Tetragonal GaAl4N2As3 from first principles

This crystal was built from GaAl4P2As3 (I-4m2; itself made from AlAs by substitution) by replacing P by N.

How was it computed?
We optimised the atoms and lattice with plane-wave HSE06 in VASP, keeping the symmetry. For comparison we relaxed it with r2SCAN (VASP) and the machine-learned potential MACE-MPA-0.

Computing times, on virtual CPUs of a shared Intel Xeon server
Method | k-points | One run
HSE06 (VASP) | 3×3×3 | 6 min on 2 CPUs
r2SCAN (VASP) | 6×6×6 | 3.8 min on 1 CPU
r2SCAN+D3(BJ) (VASP) | 6×6×6 | 4.7 min on 1 CPU
MACE-MPA-0 | n/a | under 1 s on 1 CPU
One run is the wall time to compute the 10-atom cell from scratch, at fixed geometry with those k-points, plus any analysis of its bands, orbitals and charges, which differs between methods. Semilocal runs correct the energies, forces and stresses of HSE06 (VASP) for a coarse k-mesh, and a single run's time leaves them out.

The HSE06 k-mesh is coarse, which can put its gap about 0.1 eV off.

What does the calculation predict?
Band gap (eV): HSE06 gives 1.83, r2SCAN gives 1.36
Formation energy (eV/atom): HSE06 gives −0.518, r2SCAN gives −0.557, MACE-MPA-0 gives −0.468
Volume per atom (Å³): HSE06 gives 17.10, r2SCAN gives 17.16, MACE-MPA-0 gives 17.63
Bulk modulus (GPa): HSE06 gives 108, r2SCAN gives 108, MACE-MPA-0 gives 95

In HSE06 the gap is nearly direct.

What is known of its stability?
At 0 K, PBEsol in the program VASP finds no imaginary vibration at the zone centre.

Where are the atoms?
The crystal is tetragonal (I-4m2). Its primitive cell in extended XYZ format, in Å:
10
Lattice="0 -3.6921 0 -3.6921 0 0 1.8461 -1.8461 -12.5469" pbc="T T T"
Al 0 -3.692 -7.793
Al -1.846 -1.846 -10.812
Al 0 -3.692 -1.735
Al -1.846 -1.846 -4.754
N -1.846 -3.692 -11.678
N -1.846 -3.692 -0.869
Ga -1.846 -1.846 0
As 0 -1.846 -9.3
As 0 -1.846 -3.247
As -1.846 -3.692 -6.273